Relaxed structures: Ni3Ge

In Ni3Ge, every Ge atom was replaced by Si, Ga or Sb. Each began in the structure of Ni3Ge, and the atoms and the lattice relaxed within its symmetry.

Ni3Ga (Pm-3m), spin-polarized, relaxed in LDA (GPAW):
{"group": "Pm-3m", "cell": {"a": 3.495}, "sites": [["Ga", "1a", 0, 0, 0], ["Ni", "3c", 0, 0.5, 0.5]]}

Ni3Sb (Pm-3m), relaxed in PBEsol (VASP):
{"group": "Pm-3m", "cell": {"a": 3.681}, "sites": [["Ni", "3c", 0, 0.5, 0.5], ["Sb", "1a", 0, 0, 0]]}

Ni3Sb (Pm-3m), relaxed in LDA (GPAW):
{"group": "Pm-3m", "cell": {"a": 3.637}, "sites": [["Ni", "3c", 0, 0.5, 0.5], ["Sb", "1a", 0, 0, 0]]}

Ni3Si (Pm-3m), held on the lattice of Ni3Ge, spin-polarized, relaxed in PBEsol (VASP):
{"group": "Pm-3m", "cell": {"a": 3.526}, "sites": [["Ni", "3c", 0, 0.5, 0.5], ["Si", "1a", 0, 0, 0]]}

Ni3Si (Pm-3m), held on the lattice of Ni3Ge, spin-polarized, relaxed in LDA (GPAW):
{"group": "Pm-3m", "cell": {"a": 3.49}, "sites": [["Ni", "3c", 0, 0.5, 0.5], ["Si", "1a", 0, 0, 0]]}
